WAsSe4 (I41/a)

This crystal was derived from WBiO4 (I41/a) by replacing Bi by As, then replacing O by Se.

Method
Structure relaxed by PBEsol in the program VASP. Relaxed separately: the machine-learned potential PET-OMAD-S.

Computing times, on virtual CPUs of a shared server
Method | k-points | One run
PBEsol (VASP) | 8×8×8 | 3.5 min on 8 CPUs
PET-OMAD-S | n/a | under 1 s on 1 CPU
One run is the wall time to compute the 12-atom cell from scratch, at fixed geometry with those k-points, plus any analysis of its bands, orbitals and charges, which differs between methods.

An atom moved by 0.8 Å as the cell relaxed, so its bonds may not be those that it was built with. A machine-learned potential finds that this structure, once disturbed, distorts and gains at least 168 meV per atom. The density of states is a broadened average over interpolated bands, and can be 20% or more from the value at the Fermi level itself.

Properties
Property | PBEsol | PET-OMAD-S
Formation energy (eV/atom) | 0.052 | n/a
Volume per atom (Å³) | 21.45 | 21.32
Density of states within 0.4 eV of E_F (states/eV per atom) | 0.58 | n/a

It has no band gap in PBEsol, and the states at the Fermi level are mainly W d and Se p.

Stability
At 0 K, PET-OMAD-S finds it unstable against strain. In PBEsol it is unstable against its elements.

Structure
Tetragonal, I41/a (No. 88, origin choice 1), with a = 6.491 Å, c = 12.218 Å
Se 16f (0.189, 0.308, 0.0839)
W 4a (0, 0, 0)
As 4b (0, 0, 1/2)